Crystal record: Pb2Sn2SSe3 (P4mm)

The starting structure is that of Pb4SSe3 (P4/mmm), with half of the Pb replaced by Sn in one ordered arrangement.

PBEsol: plane-wave DFT (VASP), gave the structure
PET-OMAD-S: machine-learned potential, relaxed for itself
r2SCAN: meta-GGA DFT (VASP), relaxed for itself

Computing times, on virtual CPUs of a shared Intel Xeon server
Method | k-points | One run
PBEsol (VASP) | 9×9×3 | 2.5 min on 1 CPU
r2SCAN (VASP) | 9×9×3 | 2.7 min on 2 CPUs
HSE06 (VASP) | 5×5×2 | 6 min on 16 CPUs
PET-OMAD-S | n/a | under 1 s on 1 CPU
One run is the wall time to compute the 8-atom cell from scratch, at fixed geometry with those k-points, plus any analysis of its bands, orbitals and charges, which differs between methods.

Spin-orbit coupling is left out of the properties listed below, though the crystal holds Pb. The formation energy's elemental references include the S8 molecule.

The crystal is tetragonal (P4mm). Its primitive cell in JSON:
{"lattice_angstrom": [[4.2268, 0.0, 0.0], [0.0, 4.2268, 0.0], [0.0, 0.0, 11.9584]], "species": ["S", "Se", "Se", "Se", "Sn", "Sn", "Pb", "Pb"], "fractional": [[0.0, 0.0, 0.5065], [0.5, 0.5, 0.2473], [0.0, 0.0, 0.9978], [0.5, 0.5, 0.7527], [0.5, 0.5, 0.9984], [0.0, 0.0, 0.744], [0.0, 0.0, 0.2526], [0.5, 0.5, 0.5007]]}

Band gap (eV): PBEsol gives 0.00, r2SCAN gives 0.29
Formation energy (eV/atom): PBEsol gives −0.490, PET-OMAD-S gives −0.488, r2SCAN gives −0.538
Volume per atom (Å³): PBEsol gives 26.71, PET-OMAD-S gives 26.72, r2SCAN gives 27.96
Bulk modulus (GPa): PBEsol gives 54, PET-OMAD-S gives 47

It has no band gap in PBEsol.

The polar vibrations of monochalcogenides of Ge, Sn or Pb are sensitive to the pseudopotential, the basis and, with a narrow gap or none, the k-mesh. Under one functional, two programs can differ on them by tens of cm⁻¹, and even on whether the cell is stable, so a difference between methods needn't come from the functional. At 0 K, PBEsol finds no imaginary vibration at the zone centre, though BEEF-vdW in the program VASP finds it unstable, with imaginary vibration at the zone centre (down to 40i cm⁻¹).